Relaxed structures: La12Y3Sc

One point defect at a time was put into La12Y3Sc: Y vacancy (site 2 of 2); La vacancy (site 3 of 5). The perfect cell has 32 atoms. Its lattice was held, and the atoms relaxed.

La12Y3Sc (P4/mmm), relaxed in r2SCAN:
{"group": "P4/mmm", "cell": {"a": 5.214, "c": 20.965}, "sites": [["La", "1a", 0, 0, 0], ["La", "1b", 0, 0, 0.5], ["La", "2g", 0, 0, 0.2525], ["La", "4i", 0, 0.5, 0.1263], ["La", "4i", 0, 0.5, 0.3789], ["Sc", "1d", 0.5, 0.5, 0.5], ["Y", "1c", 0.5, 0.5, 0], ["Y", "2h", 0.5, 0.5, 0.2524]]}

La12Y3Sc (P4/mmm), relaxed in PBEsol:
{"group": "P4/mmm", "cell": {"a": 5.078, "c": 20.389}, "sites": [["La", "1a", 0, 0, 0], ["La", "1b", 0, 0, 0.5], ["La", "2g", 0, 0, 0.2522], ["La", "4i", 0, 0.5, 0.1262], ["La", "4i", 0, 0.5, 0.3786], ["Sc", "1d", 0.5, 0.5, 0.5], ["Y", "1c", 0.5, 0.5, 0], ["Y", "2h", 0.5, 0.5, 0.2523]]}

A neutral Y vacancy (site 2 of 2) in La12Y3Sc (P4/mmm), 32-atom cell, relaxed in r2SCAN:
31
Lattice="-5.2139 5.2139 0 -5.2139 -5.2139 0 5.2139 0 20.9651" pbc="T T T"
Y -2.606 -2.516 0.043
La -5.111 0.047 0.098
La -0.101 0.045 0.071
Y -2.607 2.582 0.111
La -7.825 -0.016 2.373
La -5.173 -2.44 2.81
La -5.262 2.779 2.811
La -2.603 -0.051 2.958
La -5.795 0.484 5.327
La 0.576 0.481 5.325
Y -2.608 2.647 5.252
La -2.606 -0.793 7.062
La -5.565 -2.712 7.934
La -4.868 2.517 7.934
La -7.82 0.097 8.228
La -5.014 -0.093 10.327
Sc -2.605 -2.659 10.44
La -0.192 -0.092 10.355
Sc -2.607 2.629 10.563
La -0.052 -2.676 12.975
La -2.618 -0.061 13.042
La 2.62 -0.044 12.968
La 0.054 2.551 12.98
Y -2.604 -2.612 15.677
La -5.234 -0.027 15.69
La 0.022 -0.028 15.652
Y -2.606 2.544 15.663
La 0.006 -2.615 18.337
La 2.595 0.006 18.274
La -0.004 2.589 18.335
La -2.594 -0.005 18.449

A neutral Y vacancy (site 2 of 2) in La12Y3Sc (P4/mmm), 32-atom cell, relaxed in PBEsol:
31
Lattice="-5.078 5.078 0 -5.078 -5.078 0 5.078 0 20.3891" pbc="T T T"
Y -2.538 -2.511 0.026
La -5.027 0 0.061
La -0.051 -0.003 0.063
Y -2.543 2.469 0.059
La -7.613 -0.049 2.409
La -5.116 -2.502 2.607
La -5.05 2.583 2.629
La -2.539 -0.183 2.904
La -5.504 0.37 5.147
La 0.45 0.409 5.148
Y -2.538 2.589 5.141
La -2.536 -0.3 7.311
La -5.173 -2.526 7.703
La -4.986 2.554 7.688
La -7.613 -0.023 7.869
La -4.993 -0.001 10.123
La -0.083 -0.005 10.12
Sc -2.541 2.479 10.143
Sc -2.538 -2.526 10.157
La -0.013 -2.57 12.649
La 2.538 -0.032 12.59
La 0.01 2.507 12.646
La -2.539 -0.033 12.678
Y -2.54 -2.56 15.234
La -5.084 -0.02 15.238
La 0.004 -0.019 15.242
Y -2.54 2.507 15.24
La 0.004 -2.573 17.826
La 2.539 -0.02 17.791
La -0.007 2.505 17.822
La -2.541 -0.025 17.888

A neutral La vacancy (site 3 of 5) in La12Y3Sc (P4/mmm), 32-atom cell, relaxed in r2SCAN:
{"group": "I4mm", "cell": {"a": 7.374, "c": 41.93}, "sites": [["La", "2a", 0, 0, 0.004], ["La", "2a", 0, 0, 0.2455], ["La", "2a", 0, 0, 0.3798], ["La", "2a", 0, 0, 0.4986], ["La", "2a", 0, 0, 0.626], ["La", "2a", 0, 0, 0.7532], ["La", "2a", 0, 0, 0.8675], ["La", "8c", 0.237, 0.237, 0.3103], ["La", "8c", 0.2375, 0.2375, 0.9368], ["La", "8c", 0.2437, 0.2437, 0.6894], ["La", "8c", 0.2452, 0.2452, 0.5634], ["Sc", "4b", 0, 0.5, 0.2487], ["Y", "4b", 0, 0.5, 0.0013], ["Y", "4b", 0, 0.5, 0.1263], ["Y", "4b", 0, 0.5, 0.3737]]}

A neutral La vacancy (site 3 of 5) in La12Y3Sc (P4/mmm), 32-atom cell, relaxed in PBEsol:
{"group": "I4mm", "cell": {"a": 7.181, "c": 40.778}, "sites": [["La", "2a", 0, 0, 0.0018], ["La", "2a", 0, 0, 0.2482], ["La", "2a", 0, 0, 0.3741], ["La", "2a", 0, 0, 0.5023], ["La", "2a", 0, 0, 0.6262], ["La", "2a", 0, 0, 0.7485], ["La", "2a", 0, 0, 0.8734], ["La", "8c", 0.248, 0.248, 0.1879], ["La", "8c", 0.2482, 0.2482, 0.0646], ["La", "8c", 0.2496, 0.2496, 0.3101], ["La", "8c", 0.2497, 0.2497, 0.9375], ["Sc", "4b", 0, 0.5, 0.248], ["Y", "4b", 0, 0.5, 0.0018], ["Y", "4b", 0, 0.5, 0.1262], ["Y", "4b", 0, 0.5, 0.3738]]}
